Computed properties of Nb3VC2N2 (R-3m)

This crystal was built from Ti3VC2N2 (R-3m; itself made from TiN by substitution) by replacing Ti by Nb.

Method
The geometry is from r2SCAN (our DFT code, 500 eV cutoff) under symmetry constraints. Single-point runs followed with the hybrid HSE06 (our DFT code). Values from PBEsol (our DFT code) and the machine-learned potential PET-OMat-S follow a separate relaxation.

Computing times, on virtual CPUs of a shared AMD EPYC server
Method | k-points | One run
r2SCAN (our DFT code) | 14×14×14 | 90 s on 1 CPU
r2SCAN (VASP) | 14×14×14 | not given
PBEsol (our DFT code) | 14×14×14 | 74 s on 1 CPU
MS-B86bl (VASP) | 14×14×14 | not given
HSE06 (our DFT code) | 11×11×11 | 40 s on 12 CPUs
HISS (our DFT code) | 11×11×11 | 62 s on 12 CPUs
PET-OMat-S | n/a | under 1 s on 1 CPU
PBEsol+DMFT (w2dynamics) | 12×12×12 | not given
One run is the wall time to compute the 8-atom cell from scratch, at fixed geometry with those k-points, plus any analysis of its bands, orbitals and charges, which differs between methods. DMFT's k-points and times are for primitive cells, which can have fewer atoms, and one run covers its bands and all the iterations of its loop.

Bulk Nb3VC2N2 was computed without spin, since parallel spins gain little or nothing in it. At its relaxed geometry under PBEsol, an antiparallel start keeps its moments and ends about 15 meV per magnetic atom lower, which may be the k-mesh's error, so whether it is magnetic is left open. The formation energy's elemental references include diamond-cubic C. HSE06 tends to make a metal's bands too wide and its moments too large, so a GGA is often nearer to measurement. The density of states is a broadened average over interpolated bands, and can be 20% or more from the value at the Fermi level itself.

Properties
Property | r2SCAN | HSE06 | PBEsol | PET-OMat-S
Formation energy (eV/atom) | −0.889 | n/a | −0.874 | −0.730
Volume per atom (Å³) | 10.49 | n/a | 10.27 | 10.70
Bulk modulus (GPa) | n/a | n/a | 323 | 285
Density of states at E_F (states/eV per atom) | 0.54 | 0.40 | 0.54 | n/a
Shear modulus (GPa) | n/a | n/a | 186 | 145
Debye temperature from elasticity (K) | n/a | n/a | 747 | 667

It has no band gap in r2SCAN, and the states at the Fermi level are mainly V d and Nb d. It has none in HSE06 or HISS either. Dynamical mean-field theory (PBEsol+DMFT in w2dynamics; U = 3.1 eV and J = 0.48 eV on Nb d; U = 5.8 eV and J = 0.64 eV on V d; a static U of 6 eV on N p) describes the paramagnet at 600 K. Such results depend on U and J, and some true Mott insulators stay metals. The paramagnet is a metal whose quasiparticles are damped, so its mass enhancement is rough. It has a mass enhancement of 2.0 and unscreened d moments of up to 1.2 μB.

Stability
At 0 K, PBEsol finds no imaginary vibration at the zone centre, though PET-OMat-S finds it unstable, with imaginary vibration at the zone centre (down to 91i cm⁻¹).

Structure
The crystal is trigonal (R-3m). Its primitive cell in POSCAR format:
Nb3VC2N2
1.0
-3.1035 0 0
1.5518 -2.6877 0
1.5518 0.8959 10.0564
C N Nb V
2 2 3 1
Direct
0.2456 0.1228 0.3684
0.7544 0.8772 0.6316
0.741 0.3705 0.1115
0.259 0.6295 0.8885
0.4951 0.7475 0.2426
0 0.5 0.5
0.5049 0.2525 0.7574
0 0 0